Relaxed structures: TiTa2Mo6

In TiTa2Mo6, a fraction x of the Ta atoms was replaced by Nb. Every composition used one cell of 9 atoms with 2 of these sites, and the atoms and the lattice relaxed.

TiTa2Mo6 (P-31m), relaxed in TM (VASP):
{"group": "P-31m", "cell": {"a": 7.729, "c": 2.795}, "sites": [["Mo", "6k", 0, 0.3315, 0.3446], ["Ta", "2c", "1/3", "2/3", 0], ["Ti", "1a", 0, 0, 0]]}

TiTaNbMo6 (P312), relaxed in PBEsol (VASP):
{"group": "P312", "cell": {"a": 7.693, "c": 2.769}, "sites": [["Mo", "6l", 0.0001, 0.3313, 0.3418], ["Nb", "1c", "1/3", "2/3", 0], ["Ta", "1e", "2/3", "1/3", 0], ["Ti", "1a", 0, 0, 0]]}

TiTaNbMo6 (P312), relaxed in TM (VASP):
{"group": "P312", "cell": {"a": 7.734, "c": 2.788}, "sites": [["Mo", "6l", 0.3315, 0, 0.343], ["Nb", "1c", "1/3", "2/3", 0], ["Ta", "1e", "2/3", "1/3", 0], ["Ti", "1a", 0, 0, 0]]}

TiNb2Mo6 (P-31m), relaxed in PBEsol (VASP):
{"group": "P-31m", "cell": {"a": 7.699, "c": 2.761}, "sites": [["Mo", "6k", 0, 0.3312, 0.3404], ["Nb", "2c", "1/3", "2/3", 0], ["Ti", "1a", 0, 0, 0]]}

TiNb2Mo6 (P-31m), relaxed in TM (VASP):
{"group": "P-31m", "cell": {"a": 7.743, "c": 2.778}, "sites": [["Mo", "6k", 0, 0.3315, 0.3414], ["Nb", "2c", "1/3", "2/3", 0], ["Ti", "1a", 0, 0, 0]]}
